Relaxed structures: GaAl2BN4

Hydrostatic pressure was applied to GaAl2BN4. The atoms and the lattice relaxed at each pressure.

GaAl2BN4 (Pm), at 3 GPa, relaxed in PBE:
{"group": "Pm", "cell": {"a": 4.837, "b": 3.003, "c": 5.25, "beta": 90.27}, "sites": [["Al", "1a", 0.499, 0, 0.1535], ["Al", "1b", 0.5078, 0.5, 0.6762], ["B", "1a", 0.9891, 0, 0.8456], ["Ga", "1b", 0.9993, 0.5, 0.3343], ["N", "1a", 0.1114, 0, 0.121], ["N", "1a", 0.6658, 0, 0.833], ["N", "1b", 0.1097, 0.5, 0.7012], ["N", "1b", 0.5978, 0.5, 0.3351]]}

GaAl2BN4 (Pm), at 6 GPa, relaxed in PBE:
{"group": "Pm", "cell": {"a": 4.816, "b": 2.988, "c": 5.23, "beta": 90.22}, "sites": [["Al", "1a", 0.4991, 0, 0.1534], ["Al", "1b", 0.5074, 0.5, 0.6763], ["B", "1a", 0.9894, 0, 0.8451], ["Ga", "1b", 0.9995, 0.5, 0.3347], ["N", "1a", 0.1115, 0, 0.1209], ["N", "1a", 0.6658, 0, 0.8329], ["N", "1b", 0.1094, 0.5, 0.7014], ["N", "1b", 0.5978, 0.5, 0.3354]]}

GaAl2BN4 (Pm), at 12 GPa, relaxed in PBE:
{"group": "Pm", "cell": {"a": 4.777, "b": 2.959, "c": 5.194, "beta": 90.12}, "sites": [["Al", "1a", 0.4994, 0, 0.1532], ["Al", "1b", 0.5067, 0.5, 0.6765], ["B", "1a", 0.99, 0, 0.8441], ["Ga", "1b", 0, 0.5, 0.3353], ["N", "1a", 0.1116, 0, 0.1206], ["N", "1a", 0.6657, 0, 0.8327], ["N", "1b", 0.1089, 0.5, 0.7017], ["N", "1b", 0.5977, 0.5, 0.3359]]}
